Relaxed structures: InN

In InN, one In atom in 18 was replaced by Mn or Ag. All runs used one cell of 36 atoms, in which the atoms and the lattice relaxed.

InN (P63mc), relaxed in r2SCAN+rVV10:
{"group": "P6_3mc", "cell": {"a": 3.538, "c": 5.705}, "sites": [["In", "2b", "1/3", "2/3", 0.5022], ["N", "2b", "1/3", "2/3", 0.1228]]}

Mn substituting for In in InN (P63mc), 1 in 18, spin-polarized, relaxed in r2SCAN:
{"group": "R3m", "cell": {"a": 10.579, "c": 17.131}, "sites": [["In", "3a", 0, 0, 0.2218], ["In", "3a", 0, 0, 0.5548], ["In", "9b", 0.2194, 0.1097, 0.0533], ["In", "9b", 0.2198, 0.1099, 0.723], ["In", "9b", 0.2221, 0.4442, 0.0551], ["In", "18c", 0.0006, 0.3313, 0.8884], ["Mn", "3a", 0, 0, 0.8878], ["N", "3a", 0, 0, 0.006], ["N", "3a", 0, 0, 0.348], ["N", "3a", 0, 0, 0.6802], ["N", "9b", 0.2057, 0.1029, 0.8507], ["N", "9b", 0.2218, 0.4436, 0.1815], ["N", "9b", 0.2219, 0.111, 0.1802], ["N", "18c", 0.0009, 0.3339, 0.3482]]}

Mn substituting for In in InN (P63mc), 1 in 18, spin-polarized, relaxed in PBEsol:
{"group": "R3m", "cell": {"a": 10.543, "c": 17.101}, "sites": [["In", "3a", 0, 0, 0.2221], ["In", "3a", 0, 0, 0.5549], ["In", "9b", 0.2194, 0.1097, 0.7234], ["In", "9b", 0.2194, 0.1097, 0.053], ["In", "9b", 0.2222, 0.4443, 0.0553], ["In", "18c", 0.0007, 0.3312, 0.8886], ["Mn", "3a", 0, 0, 0.888], ["N", "3a", 0, 0, 0.0011], ["N", "3a", 0, 0, 0.3479], ["N", "3a", 0, 0, 0.6802], ["N", "9b", 0.1989, 0.0995, 0.8523], ["N", "9b", 0.2218, 0.4435, 0.1815], ["N", "9b", 0.2218, 0.1109, 0.1795], ["N", "18c", 0.0011, 0.334, 0.3482]]}

Mn substituting for In in InN (P63mc), 1 in 18, spin-polarized, relaxed in r2SCAN+rVV10:
{"group": "R3m", "cell": {"a": 10.546, "c": 17.103}, "sites": [["In", "3a", 0, 0, 0.222], ["In", "3a", 0, 0, 0.5546], ["In", "9b", 0.2192, 0.1096, 0.0536], ["In", "9b", 0.2198, 0.1099, 0.723], ["In", "9b", 0.222, 0.4441, 0.0551], ["In", "18c", 0.0005, 0.331, 0.8885], ["Mn", "3a", 0, 0, 0.8877], ["N", "3a", 0, 0, 0.0063], ["N", "3a", 0, 0, 0.348], ["N", "3a", 0, 0, 0.6799], ["N", "9b", 0.2053, 0.1027, 0.8505], ["N", "9b", 0.2217, 0.4434, 0.1814], ["N", "9b", 0.222, 0.111, 0.1803], ["N", "18c", 0.0009, 0.3341, 0.3482]]}

Ag substituting for In in InN (P63mc), 1 in 18, spin-polarized, relaxed in r2SCAN:
{"group": "R3m", "cell": {"a": 10.657, "c": 17.165}, "sites": [["Ag", "3a", 0, 0, 0.8883], ["In", "3a", 0, 0, 0.2213], ["In", "3a", 0, 0, 0.5544], ["In", "9b", 0.2213, 0.4427, 0.7207], ["In", "9b", 0.2213, 0.1107, 0.7217], ["In", "9b", 0.2221, 0.111, 0.3884], ["In", "18c", 0.0009, 0.3339, 0.8884], ["N", "3a", 0, 0, 0.0182], ["N", "3a", 0, 0, 0.3479], ["N", "3a", 0, 0, 0.6808], ["N", "9b", 0.2183, 0.4366, 0.5139], ["N", "9b", 0.2219, 0.1109, 0.1808], ["N", "9b", 0.2222, 0.4443, 0.1815], ["N", "18c", 0.0003, 0.333, 0.348]]}

Ag substituting for In in InN (P63mc), 1 in 18, spin-polarized, relaxed in PBEsol:
{"group": "R3m", "cell": {"a": 10.613, "c": 17.142}, "sites": [["Ag", "3a", 0, 0, 0.8885], ["In", "3a", 0, 0, 0.2215], ["In", "3a", 0, 0, 0.5543], ["In", "9b", 0.2211, 0.1106, 0.7219], ["In", "9b", 0.2219, 0.4438, 0.7209], ["In", "9b", 0.2222, 0.4444, 0.0551], ["In", "18c", 0.0001, 0.3341, 0.5551], ["N", "3a", 0, 0, 0.0167], ["N", "3a", 0, 0, 0.3478], ["N", "3a", 0, 0, 0.6804], ["N", "9b", 0.2199, 0.4397, 0.5141], ["N", "9b", 0.2221, 0.4442, 0.1813], ["N", "9b", 0.2221, 0.111, 0.1809], ["N", "18c", 0.0001, 0.3338, 0.0146]]}

Ag substituting for In in InN (P63mc), 1 in 18, spin-polarized, relaxed in r2SCAN+rVV10:
{"group": "R3m", "cell": {"a": 10.626, "c": 17.111}, "sites": [["Ag", "3a", 0, 0, 0.8882], ["In", "3a", 0, 0, 0.2213], ["In", "3a", 0, 0, 0.5544], ["In", "9b", 0.2213, 0.1106, 0.7217], ["In", "9b", 0.2214, 0.4428, 0.7206], ["In", "9b", 0.2221, 0.111, 0.3885], ["In", "18c", 0.001, 0.3339, 0.8884], ["N", "3a", 0, 0, 0.0178], ["N", "3a", 0, 0, 0.3479], ["N", "3a", 0, 0, 0.6808], ["N", "9b", 0.2185, 0.4371, 0.5141], ["N", "9b", 0.2219, 0.1109, 0.1808], ["N", "9b", 0.2222, 0.4443, 0.1815], ["N", "18c", 0.0004, 0.333, 0.348]]}
